Relaxed structures: Ba3ZrTa2O9

One point defect at a time was put into Ba3ZrTa2O9: O vacancy (site 3 of 4); Ba vacancy (site 1 of 2); Zr interstitial. The perfect cell has 30 atoms. Its lattice was held, and the atoms relaxed.

Ba3ZrTa2O9 (P4/mmm), relaxed in r2SCAN:
{"group": "P4/mmm", "cell": {"a": 4.129, "c": 12.394}, "sites": [["Ba", "1a", 0, 0, 0], ["Ba", "2g", 0, 0, 0.3308], ["O", "1c", 0.5, 0.5, 0], ["O", "2e", 0, 0.5, 0.5], ["O", "2h", 0.5, 0.5, 0.3275], ["O", "4i", 0, 0.5, 0.164], ["Ta", "2h", 0.5, 0.5, 0.1638], ["Zr", "1d", 0.5, 0.5, 0.5]]}

Ba3ZrTa2O9 (P4/mmm), relaxed in PBEsol:
{"group": "P4/mmm", "cell": {"a": 4.106, "c": 12.325}, "sites": [["Ba", "1a", 0, 0, 0], ["Ba", "2g", 0, 0, 0.3313], ["O", "1c", 0.5, 0.5, 0], ["O", "2e", 0, 0.5, 0.5], ["O", "2h", 0.5, 0.5, 0.3278], ["O", "4i", 0, 0.5, 0.1641], ["Ta", "2h", 0.5, 0.5, 0.164], ["Zr", "1d", 0.5, 0.5, 0.5]]}

A neutral O vacancy (site 3 of 4) in Ba3ZrTa2O9 (P4/mmm), 30-atom cell, relaxed in r2SCAN:
{"group": "I4/mmm", "cell": {"a": 5.839, "c": 24.788}, "sites": [["Ba", "4c", 0, 0.5, 0], ["Ba", "8g", 0, 0.5, 0.1657], ["O", "2b", 0, 0, 0.5], ["O", "4e", 0, 0, 0.1632], ["O", "4e", 0, 0, 0.3364], ["O", "8f", 0.25, 0.25, 0.25], ["O", "16m", 0.2495, 0.2495, 0.0819], ["Ta", "4e", 0, 0, 0.0817], ["Ta", "4e", 0, 0, 0.4177], ["Zr", "4e", 0, 0, 0.25]]}

A neutral O vacancy (site 3 of 4) in Ba3ZrTa2O9 (P4/mmm), 30-atom cell, relaxed in PBEsol:
{"group": "I4/mmm", "cell": {"a": 5.806, "c": 24.65}, "sites": [["Ba", "4c", 0, 0.5, 0], ["Ba", "8g", 0, 0.5, 0.1658], ["O", "2b", 0, 0, 0.5], ["O", "4e", 0, 0, 0.1631], ["O", "4e", 0, 0, 0.3362], ["O", "8f", 0.25, 0.25, 0.25], ["O", "16m", 0.2495, 0.2495, 0.0819], ["Ta", "4e", 0, 0, 0.0819], ["Ta", "4e", 0, 0, 0.4176], ["Zr", "4e", 0, 0, 0.25]]}

A neutral Ba vacancy (site 1 of 2) in Ba3ZrTa2O9 (P4/mmm), 30-atom cell, relaxed in r2SCAN:
{"group": "I4mm", "cell": {"a": 5.839, "c": 24.788}, "sites": [["Ba", "2a", 0, 0, 0.0001], ["Ba", "2a", 0, 0, 0.1712], ["Ba", "2a", 0, 0, 0.4969], ["Ba", "2a", 0, 0, 0.6683], ["Ba", "2a", 0, 0, 0.8349], ["O", "4b", 0, 0.5, 0.0002], ["O", "4b", 0, 0.5, 0.1613], ["O", "4b", 0, 0.5, 0.3383], ["O", "8c", 0.2436, 0.2436, 0.7457], ["O", "8c", 0.2453, 0.2453, 0.9203], ["O", "8c", 0.2499, 0.2499, 0.5811], ["Ta", "4b", 0, 0.5, 0.0829], ["Ta", "4b", 0, 0.5, 0.4161], ["Zr", "4b", 0, 0.5, 0.2543]]}

A neutral Ba vacancy (site 1 of 2) in Ba3ZrTa2O9 (P4/mmm), 30-atom cell, relaxed in PBEsol:
{"group": "I4mm", "cell": {"a": 5.806, "c": 24.65}, "sites": [["Ba", "2a", 0, 0, 0.0001], ["Ba", "2a", 0, 0, 0.1716], ["Ba", "2a", 0, 0, 0.4971], ["Ba", "2a", 0, 0, 0.6688], ["Ba", "2a", 0, 0, 0.8347], ["O", "4b", 0, 0.5, 0.0003], ["O", "4b", 0, 0.5, 0.1618], ["O", "4b", 0, 0.5, 0.3379], ["O", "8c", 0.2435, 0.2435, 0.7452], ["O", "8c", 0.2453, 0.2453, 0.9204], ["O", "8c", 0.25, 0.25, 0.5811], ["Ta", "4b", 0, 0.5, 0.083], ["Ta", "4b", 0, 0.5, 0.4163], ["Zr", "4b", 0, 0.5, 0.254]]}

A neutral Zr interstitial in Ba3ZrTa2O9 (P4/mmm), 30-atom cell, relaxed in r2SCAN:
31
Lattice="-4.1285 4.1285 0 -4.1285 -4.1285 0 4.1285 0 12.3941" pbc="T T T"
Ba -4.129 -4.084 0.008
O -6.169 -2.064 0.033
O -2.088 -2.064 0.033
Ba -4.129 -0.044 0.008
O -4.129 -2.064 2.045
Ta -2.061 -2.064 2.029
O -6.193 0 2.034
O -2.064 0 2.034
O -4.129 2.064 2.019
Ta -2.067 2.064 2.029
O -2.063 -2.064 4.015
O -2.066 2.064 4.015
Ba -4.129 0.009 4.088
Ba 0 -0.009 4.088
O -4.129 -2.064 6.049
Zr -2.084 -2.064 6.121
O -6.193 0 6.131
O -2.064 0 6.131
O -4.129 2.064 6.065
Zr -2.045 2.064 6.121
O -1.931 -2.064 8.302
Ba 0 -0.45 8.289
Ba -4.129 0.45 8.289
O -2.197 2.064 8.302
Zr 0 2.064 8.412
Ta -2.138 -2.064 10.386
O 0 -2.064 10.431
O -2.064 0 10.415
O 2.064 0 10.415
Ta -1.991 2.064 10.386
O 0 2.064 10.675

A neutral Zr interstitial in Ba3ZrTa2O9 (P4/mmm), 30-atom cell, relaxed in PBEsol:
31
Lattice="-4.1057 4.1057 0 -4.1057 -4.1057 0 4.1057 0 12.3251" pbc="T T T"
Ba -4.106 -4.069 0.008
O -6.134 -2.053 0.032
O -2.078 -2.053 0.032
Ba -4.106 -0.036 0.008
O -4.106 -2.053 2.033
Ta -2.052 -2.053 2.023
O -6.158 0 2.022
O -2.053 0 2.022
O -4.106 2.053 2.007
Ta -2.054 2.053 2.023
O -2.052 -2.053 3.998
O -2.054 2.053 3.998
Ba -4.106 0.011 4.079
Ba 0 -0.011 4.079
O -4.106 -2.053 6.01
O -4.106 2.053 6.03
Zr -2.074 -2.053 6.095
O -6.158 0 6.091
O -2.053 0 6.091
Zr -2.031 2.053 6.095
Ba 0 -0.472 8.236
Ba -4.106 0.472 8.236
O -1.932 -2.053 8.262
O -2.174 2.053 8.262
Zr 0 2.053 8.34
Ta -2.115 -2.053 10.331
Ta -1.991 2.053 10.331
O 0 -2.053 10.38
O -2.053 0 10.358
O 2.053 0 10.358
O 0 2.053 10.588
